Sr4Au4AsPBi2 (Imm2)

Sr4Au4AsPBi2 was built from Sr2Au2AsBi (P-6m2; itself made from SrAgBi by substitution) by replacing 50% of the As by P in an ordered pattern.

Method
The geometry is from PBEsol (VASP, 450 eV cutoff) under symmetry constraints. Values from the machine-learned potential PET-OMat-S follow a separate relaxation.

Computing times, on virtual CPUs of a shared server
Method | k-points | One run
PBEsol (VASP) | 6×6×6 | 3.3 min on 4 CPUs
PET-OMat-S | n/a | under 1 s on 1 CPU
One run is the wall time to compute the 12-atom cell from scratch, at fixed geometry with those k-points, plus any analysis of its bands, orbitals and charges, which differs between methods.

The formation energy's elemental references include orthorhombic P.

Structure
Orthorhombic, Imm2 (No. 44), with a = 4.618 Å, b = 17.061 Å, c = 8.035 Å
P 2b (0, 1/2, 0.001)
As 2a (0, 0, 0.999)
Sr 4d (0, 0.1174, 0.335), 4d (0, 0.3841, 0.332)
Au 4d (0, 0.2484, 0.999), 2b (1/2, 0, 0.182), 2a (0, 0, 0.654)
Bi 4d (0, 0.2497, 0.666)

Properties
Method | Formation energy (eV/atom) | Volume per atom (Å³)
PBEsol | −0.777 | 26.38
PET-OMat-S | −0.759 | 27.83

It has no band gap in PBEsol.

Stability
At 0 K, PET-OMat-S finds a vibration that is very soft or unstable.